Relaxed structures: PtO2

A uniaxial stress strained PtO2 along [1-100]. Positive strain is tensile. The atoms and the rest of the lattice relaxed, so that the only stress is the imposed one.

PtO2 (P63mc), -1% uniaxial strain along [1-100], relaxed in PBE+D3(BJ) (VASP):
{"group": "Cmc2_1", "cell": {"a": 3.153, "b": 5.393, "c": 8.477}, "sites": [["O", "4a", 0, 0.0033, 0.3881], ["O", "4a", 0, 0.3339, 0.6119], ["Pt", "4a", 0, 0.3314, 0]]}

PtO2 (P63mc), -2% uniaxial strain along [1-100], relaxed in PBE+D3(BJ) (VASP):
{"group": "Cmc2_1", "cell": {"a": 3.161, "b": 5.338, "c": 8.511}, "sites": [["O", "4a", 0, 0.0077, 0.3876], ["O", "4a", 0, 0.3355, 0.6123], ["Pt", "4a", 0, 0.3284, 0]]}

PtO2 (P63mc), -3% uniaxial strain along [1-100], relaxed in PBE+D3(BJ) (VASP):
{"group": "Cmc2_1", "cell": {"a": 3.169, "b": 5.284, "c": 8.547}, "sites": [["O", "4a", 0, 0.0121, 0.3871], ["O", "4a", 0, 0.3368, 0.6128], ["Pt", "4a", 0, 0.3255, 0]]}

PtO2 (P63mc), -3% uniaxial strain along [1-100], other dimensions held, relaxed in PBE+D3(BJ) (VASP):
{"group": "Cmc2_1", "cell": {"a": 3.145, "b": 5.284, "c": 8.441}, "sites": [["O", "4a", 0, 0.0092, 0.3852], ["O", "4a", 0, 0.3354, 0.6148], ["Pt", "4a", 0, 0.3277, 0]]}
